Relaxed structures: Mg4ZnO5

Hydrostatic pressure was applied to Mg4ZnO5. The atoms and the lattice relaxed at each pressure.

Mg4ZnO5 (Immm), relaxed in TM (VASP):
{"group": "Immm", "cell": {"a": 2.987, "b": 4.223, "c": 14.94}, "sites": [["Mg", "4i", 0, 0, 0.0999], ["Mg", "4i", 0, 0, 0.299], ["O", "2b", 0, 0.5, 0.5], ["O", "4j", 0, 0.5, 0.1033], ["O", "4j", 0, 0.5, 0.3004], ["Zn", "2c", 0, 0, 0.5]]}

Mg4ZnO5 (Immm), relaxed in WC (SIESTA):
{"group": "Immm", "cell": {"a": 3.006, "b": 4.247, "c": 15.002}, "sites": [["Mg", "4i", 0, 0, 0.0994], ["Mg", "4i", 0, 0, 0.2996], ["O", "2b", 0, 0.5, 0.5], ["O", "4j", 0, 0.5, 0.1016], ["O", "4j", 0, 0.5, 0.3003], ["Zn", "2c", 0, 0, 0.5]]}

Mg4ZnO5 (Immm), at 2 GPa, relaxed in r2SCAN (VASP):
{"group": "Immm", "cell": {"a": 2.969, "b": 4.195, "c": 14.84}, "sites": [["Mg", "4i", 0, 0, 0.1], ["Mg", "4i", 0, 0, 0.2992], ["O", "2b", 0, 0.5, 0.5], ["O", "4j", 0, 0.5, 0.103], ["O", "4j", 0, 0.5, 0.3003], ["Zn", "2c", 0, 0, 0.5]]}

Mg4ZnO5 (Immm), at 2 GPa, relaxed in PBEsol (VASP):
{"group": "Immm", "cell": {"a": 2.977, "b": 4.205, "c": 14.867}, "sites": [["Mg", "4i", 0, 0, 0.0998], ["Mg", "4i", 0, 0, 0.2992], ["O", "2b", 0, 0.5, 0.5], ["O", "4j", 0, 0.5, 0.1026], ["O", "4j", 0, 0.5, 0.3003], ["Zn", "2c", 0, 0, 0.5]]}

Mg4ZnO5 (Immm), at 2 GPa, relaxed in TM (VASP):
{"group": "Immm", "cell": {"a": 2.975, "b": 4.207, "c": 14.881}, "sites": [["Mg", "4i", 0, 0, 0.0999], ["Mg", "4i", 0, 0, 0.299], ["O", "2b", 0, 0.5, 0.5], ["O", "4j", 0, 0.5, 0.1034], ["O", "4j", 0, 0.5, 0.3004], ["Zn", "2c", 0, 0, 0.5]]}

Mg4ZnO5 (Immm), at 2 GPa, relaxed in WC (SIESTA):
{"group": "Immm", "cell": {"a": 2.993, "b": 4.229, "c": 14.94}, "sites": [["Mg", "4i", 0, 0, 0.0994], ["Mg", "4i", 0, 0, 0.2996], ["O", "2b", 0, 0.5, 0.5], ["O", "4j", 0, 0.5, 0.1017], ["O", "4j", 0, 0.5, 0.3003], ["Zn", "2c", 0, 0, 0.5]]}

Mg4ZnO5 (Immm), at 4 GPa, relaxed in r2SCAN (VASP):
{"group": "Immm", "cell": {"a": 2.958, "b": 4.18, "c": 14.788}, "sites": [["Mg", "4i", 0, 0, 0.1001], ["Mg", "4i", 0, 0, 0.2991], ["O", "2b", 0, 0.5, 0.5], ["O", "4j", 0, 0.5, 0.103], ["O", "4j", 0, 0.5, 0.3003], ["Zn", "2c", 0, 0, 0.5]]}

Mg4ZnO5 (Immm), at 4 GPa, relaxed in PBEsol (VASP):
{"group": "Immm", "cell": {"a": 2.966, "b": 4.189, "c": 14.811}, "sites": [["Mg", "4i", 0, 0, 0.0998], ["Mg", "4i", 0, 0, 0.2992], ["O", "2b", 0, 0.5, 0.5], ["O", "4j", 0, 0.5, 0.1027], ["O", "4j", 0, 0.5, 0.3003], ["Zn", "2c", 0, 0, 0.5]]}

Mg4ZnO5 (Immm), at 4 GPa, relaxed in TM (VASP):
{"group": "Immm", "cell": {"a": 2.964, "b": 4.192, "c": 14.827}, "sites": [["Mg", "4i", 0, 0, 0.1], ["Mg", "4i", 0, 0, 0.299], ["O", "2b", 0, 0.5, 0.5], ["O", "4j", 0, 0.5, 0.1034], ["O", "4j", 0, 0.5, 0.3004], ["Zn", "2c", 0, 0, 0.5]]}

Mg4ZnO5 (Immm), at 4 GPa, relaxed in WC (SIESTA):
{"group": "Immm", "cell": {"a": 2.982, "b": 4.214, "c": 14.883}, "sites": [["Mg", "4i", 0, 0, 0.0994], ["Mg", "4i", 0, 0, 0.2996], ["O", "2b", 0, 0.5, 0.5], ["O", "4j", 0, 0.5, 0.1017], ["O", "4j", 0, 0.5, 0.3003], ["Zn", "2c", 0, 0, 0.5]]}

Mg4ZnO5 (Immm), at 6 GPa, relaxed in r2SCAN (VASP):
{"group": "Immm", "cell": {"a": 2.948, "b": 4.166, "c": 14.735}, "sites": [["Mg", "4i", 0, 0, 0.1001], ["Mg", "4i", 0, 0, 0.2991], ["O", "2b", 0, 0.5, 0.5], ["O", "4j", 0, 0.5, 0.1031], ["O", "4j", 0, 0.5, 0.3003], ["Zn", "2c", 0, 0, 0.5]]}

Mg4ZnO5 (Immm), at 6 GPa, relaxed in PBEsol (VASP):
{"group": "Immm", "cell": {"a": 2.956, "b": 4.174, "c": 14.759}, "sites": [["Mg", "4i", 0, 0, 0.0998], ["Mg", "4i", 0, 0, 0.2992], ["O", "2b", 0, 0.5, 0.5], ["O", "4j", 0, 0.5, 0.1028], ["O", "4j", 0, 0.5, 0.3003], ["Zn", "2c", 0, 0, 0.5]]}

Mg4ZnO5 (Immm), at 6 GPa, relaxed in TM (VASP):
{"group": "Immm", "cell": {"a": 2.953, "b": 4.178, "c": 14.773}, "sites": [["Mg", "4i", 0, 0, 0.1], ["Mg", "4i", 0, 0, 0.2989], ["O", "2b", 0, 0.5, 0.5], ["O", "4j", 0, 0.5, 0.1035], ["O", "4j", 0, 0.5, 0.3004], ["Zn", "2c", 0, 0, 0.5]]}

Mg4ZnO5 (Immm), at 6 GPa, relaxed in WC (SIESTA):
{"group": "Immm", "cell": {"a": 2.971, "b": 4.199, "c": 14.828}, "sites": [["Mg", "4i", 0, 0, 0.0995], ["Mg", "4i", 0, 0, 0.2995], ["O", "2b", 0, 0.5, 0.5], ["O", "4j", 0, 0.5, 0.1019], ["O", "4j", 0, 0.5, 0.3003], ["Zn", "2c", 0, 0, 0.5]]}

Mg4ZnO5 (Immm), at 8 GPa, relaxed in r2SCAN (VASP):
{"group": "Immm", "cell": {"a": 2.939, "b": 4.152, "c": 14.687}, "sites": [["Mg", "4i", 0, 0, 0.1001], ["Mg", "4i", 0, 0, 0.2991], ["O", "2b", 0, 0.5, 0.5], ["O", "4j", 0, 0.5, 0.1031], ["O", "4j", 0, 0.5, 0.3003], ["Zn", "2c", 0, 0, 0.5]]}

Mg4ZnO5 (Immm), at 8 GPa, relaxed in PBEsol (VASP):
{"group": "Immm", "cell": {"a": 2.946, "b": 4.16, "c": 14.708}, "sites": [["Mg", "4i", 0, 0, 0.0998], ["Mg", "4i", 0, 0, 0.2991], ["O", "2b", 0, 0.5, 0.5], ["O", "4j", 0, 0.5, 0.1028], ["O", "4j", 0, 0.5, 0.3004], ["Zn", "2c", 0, 0, 0.5]]}

Mg4ZnO5 (Immm), at 8 GPa, relaxed in TM (VASP):
{"group": "Immm", "cell": {"a": 2.943, "b": 4.163, "c": 14.725}, "sites": [["Mg", "4i", 0, 0, 0.1], ["Mg", "4i", 0, 0, 0.2989], ["O", "2b", 0, 0.5, 0.5], ["O", "4j", 0, 0.5, 0.1036], ["O", "4j", 0, 0.5, 0.3004], ["Zn", "2c", 0, 0, 0.5]]}

Mg4ZnO5 (Immm), at 8 GPa, relaxed in WC (SIESTA):
{"group": "Immm", "cell": {"a": 2.961, "b": 4.184, "c": 14.777}, "sites": [["Mg", "4i", 0, 0, 0.0995], ["Mg", "4i", 0, 0, 0.2994], ["O", "2b", 0, 0.5, 0.5], ["O", "4j", 0, 0.5, 0.102], ["O", "4j", 0, 0.5, 0.3003], ["Zn", "2c", 0, 0, 0.5]]}
